Relaxed structures: GeSi5

Hydrostatic pressure was applied to GeSi5. The atoms and the lattice relaxed at each pressure.

GeSi5 (I-4m2), at 1 GPa, relaxed in PBEsol (VASP):
{"group": "I-4m2", "cell": {"a": 3.855, "c": 16.33}, "sites": [["Ge", "2b", 0, 0, 0.5], ["Si", "2c", 0, 0.5, 0.25], ["Si", "4e", 0, 0, 0.1675], ["Si", "4f", 0, 0.5, 0.5855]]}

GeSi5 (I-4m2), at 2 GPa, relaxed in PBEsol (VASP):
{"group": "I-4m2", "cell": {"a": 3.842, "c": 16.272}, "sites": [["Ge", "2b", 0, 0, 0.5], ["Si", "2c", 0, 0.5, 0.25], ["Si", "4e", 0, 0, 0.1675], ["Si", "4f", 0, 0.5, 0.5854]]}

GeSi5 (I-4m2), at 4 GPa, relaxed in PBEsol (VASP):
{"group": "I-4m2", "cell": {"a": 3.817, "c": 16.165}, "sites": [["Ge", "2b", 0, 0, 0.5], ["Si", "2c", 0, 0.5, 0.25], ["Si", "4e", 0, 0, 0.1675], ["Si", "4f", 0, 0.5, 0.5854]]}
